Relaxed structures: Zr4PN2

One point defect at a time was put into Zr4PN2: P vacancy; B interstitial; He interstitial. The perfect cell has 28 atoms. Its lattice was held, and the atoms relaxed.

Zr4PN2 (Cmcm), relaxed in r2SCAN:
{"group": "Cmcm", "cell": {"a": 3.398, "b": 10.863, "c": 11.405}, "sites": [["N", "8f", 0, 0.3643, 0.5634], ["P", "4c", 0, 0.1085, 0.75], ["Zr", "4a", 0, 0, 0], ["Zr", "4c", 0, 0.4283, 0.75], ["Zr", "8f", 0, 0.2715, 0.1099]]}

Zr4PN2 (Cmcm), relaxed in PBEsol:
{"group": "Cmcm", "cell": {"a": 3.371, "b": 10.737, "c": 11.329}, "sites": [["N", "8f", 0, 0.3649, 0.5631], ["P", "4c", 0, 0.1099, 0.75], ["Zr", "4a", 0, 0, 0], ["Zr", "4c", 0, 0.4291, 0.75], ["Zr", "8f", 0, 0.2703, 0.1098]]}

A neutral P vacancy in Zr4PN2 (Cmcm), 28-atom cell, relaxed in r2SCAN:
27
Lattice="-1.6988 5.4316 0 6.7954 0 0 -3.3977 0 -11.4053" pbc="T T T"
Zr -1.702 5.421 -11.391
N -0.001 3.942 -10.665
N -3.397 3.975 -10.68
Zr -1.736 2.523 -10.119
Zr 1.749 2.505 -10.127
P 0.002 1.194 -8.554
Zr 0.089 4.739 -8.554
Zr -3.506 4.763 -8.554
Zr -1.736 2.523 -6.989
Zr 1.749 2.505 -6.981
N -0.001 3.942 -6.443
N 3.398 3.975 -6.428
Zr -1.702 5.421 -5.717
Zr 1.698 5.371 -5.591
N -1.688 1.463 -4.997
N 1.69 1.456 -4.988
Zr -0.007 2.924 -4.453
Zr 3.404 2.926 -4.446
Zr 1.699 0.76 -2.852
Zr 5.097 0.76 -2.851
P 1.699 4.242 -2.892
P -1.699 4.242 -2.811
Zr 0.006 2.926 -1.257
Zr 3.391 2.924 -1.249
N 1.71 1.463 -0.705
N 5.087 1.456 -0.715
Zr -1.7 5.371 -0.112

A neutral P vacancy in Zr4PN2 (Cmcm), 28-atom cell, relaxed in PBEsol:
27
Lattice="-1.6855 5.3685 0 6.7421 0 0 -3.371 0 -11.3285" pbc="T T T"
Zr -1.689 5.363 -11.304
N -3.374 3.93 -10.602
N 0.003 3.902 -10.592
Zr -1.718 2.504 -10.05
Zr 1.729 2.482 -10.06
P 0.001 1.194 -8.496
Zr -3.483 4.723 -8.496
Zr 0.09 4.693 -8.496
Zr -1.718 2.504 -6.942
Zr 1.729 2.482 -6.933
N 0.003 3.902 -6.401
N 3.368 3.93 -6.39
Zr -1.689 5.363 -5.689
Zr 1.684 5.308 -5.55
N -1.677 1.441 -4.972
N 1.679 1.438 -4.959
Zr -0.009 2.878 -4.43
Zr 3.38 2.881 -4.424
P 1.686 4.178 -2.878
Zr 1.686 0.749 -2.832
Zr 5.057 0.749 -2.832
P -1.685 4.178 -2.787
Zr 0.009 2.881 -1.24
Zr 3.362 2.878 -1.234
N 1.694 1.441 -0.692
N 5.05 1.438 -0.705
Zr -1.687 5.308 -0.114

A neutral B interstitial in Zr4PN2 (Cmcm), 28-atom cell, relaxed in r2SCAN:
29
Lattice="-1.6988 5.4316 0 6.7954 0 0 -3.3977 0 -11.4053" pbc="T T T"
Zr -1.693 5.272 -11.379
N -3.401 3.851 -10.66
N 0.001 3.857 -10.645
Zr -1.687 2.399 -10.105
Zr 1.687 2.398 -10.082
Zr -3.396 4.695 -8.602
Zr -0.004 4.694 -8.591
P 3.402 1.22 -8.463
P -0.005 1.207 -8.384
Zr 1.707 2.616 -6.966
Zr -1.705 2.623 -6.935
N -0.01 4.058 -6.424
N 3.405 4.068 -6.43
Zr 0 0.182 -5.862
Zr 3.404 0.165 -5.881
N -1.659 1.601 -5.002
N 1.67 1.636 -4.978
Zr 0.048 3.106 -4.388
Zr 3.349 3.1 -4.405
B 1.696 4.76 -3.917
Zr 5.058 0.69 -2.969
Zr 1.741 0.72 -2.912
P -1.702 4.18 -2.612
P 1.7 3.997 -2.303
Zr -0.076 2.695 -1.125
Zr 3.463 2.69 -1.116
N 5.103 1.248 -0.701
N 1.689 1.284 -0.669
Zr 5.093 5.267 -0.019

A neutral B interstitial in Zr4PN2 (Cmcm), 28-atom cell, relaxed in PBEsol:
29
Lattice="-1.6855 5.3685 0 6.7421 0 0 -3.371 0 -11.3285" pbc="T T T"
Zr -1.682 5.198 -11.313
N -3.376 3.799 -10.584
N 0.002 3.81 -10.57
Zr -1.674 2.376 -10.044
Zr 1.673 2.375 -10.019
Zr -3.37 4.64 -8.542
Zr -0.003 4.644 -8.532
P 3.376 1.221 -8.412
P -0.007 1.202 -8.325
Zr -1.689 2.605 -6.887
Zr 1.689 2.602 -6.913
N -0.009 4.024 -6.378
N 3.378 4.03 -6.385
Zr 0 0.179 -5.802
Zr 3.377 0.178 -5.847
N -1.652 1.586 -4.965
N 1.663 1.611 -4.948
Zr 0.044 3.067 -4.366
Zr 3.329 3.057 -4.381
B 1.683 4.721 -3.894
Zr 1.723 0.714 -2.886
Zr 5.022 0.681 -2.938
P -1.688 4.119 -2.602
P 1.687 3.924 -2.306
Zr -0.076 2.652 -1.118
Zr 3.438 2.652 -1.107
N 5.059 1.225 -0.682
N 1.68 1.265 -0.659
Zr 5.055 5.197 -0.025

A neutral He interstitial in Zr4PN2 (Cmcm), 28-atom cell, relaxed in r2SCAN:
29
Lattice="-1.6988 5.4316 0 6.7954 0 0 -3.3977 0 -11.4053" pbc="T T T"
Zr -1.772 5.311 -11.395
Zr 1.654 5.301 -11.403
N -3.451 3.886 -10.632
N -0.062 3.888 -10.639
Zr -1.753 2.42 -10.078
Zr 1.638 2.42 -10.082
Zr -3.455 4.674 -8.558
Zr -0.056 4.673 -8.571
P -0.057 1.192 -8.406
P 3.34 1.197 -8.403
Zr -1.752 2.583 -6.916
Zr 1.641 2.585 -6.92
N -0.065 4.016 -6.391
N 3.35 4.014 -6.387
Zr 3.289 0.124 -5.893
Zr -0.006 0.152 -5.853
N -1.749 1.522 -4.942
N 1.644 1.512 -4.943
Zr 3.341 2.84 -4.382
Zr -0.045 2.977 -4.377
He 3.287 4.853 -4.333
Zr 1.642 0.69 -2.845
Zr 5.043 0.762 -2.747
P -1.738 4.16 -2.601
P 1.617 4.172 -2.579
Zr -0.047 2.814 -1.153
Zr 3.327 2.828 -1.161
N 1.643 1.348 -0.681
N 5.036 1.368 -0.661

A neutral He interstitial in Zr4PN2 (Cmcm), 28-atom cell, relaxed in PBEsol:
29
Lattice="-1.6855 5.3685 0 6.7421 0 0 -3.371 0 -11.3285" pbc="T T T"
Zr -1.755 5.246 -11.325
N -3.425 3.839 -10.56
N -0.061 3.841 -10.568
Zr -1.739 2.398 -10.016
Zr 1.626 2.4 -10.017
Zr -3.427 4.621 -8.496
Zr -0.056 4.62 -8.51
P -0.056 1.188 -8.349
P 3.315 1.192 -8.346
Zr -1.737 2.557 -6.867
Zr 1.63 2.561 -6.871
N -0.062 3.973 -6.346
N 3.324 3.973 -6.338
Zr -0.008 0.14 -5.797
Zr 3.265 0.118 -5.838
N -1.731 1.498 -4.914
N 1.629 1.492 -4.916
Zr 3.317 2.816 -4.355
Zr -0.043 2.94 -4.355
He 3.239 4.799 -4.297
Zr 1.631 0.687 -2.824
Zr 5.004 0.748 -2.733
P -1.722 4.104 -2.6
P 1.602 4.114 -2.572
Zr 3.305 2.789 -1.157
Zr -0.049 2.774 -1.146
N 1.631 1.332 -0.669
N 4.996 1.348 -0.647
Zr 5.01 5.239 -0.001
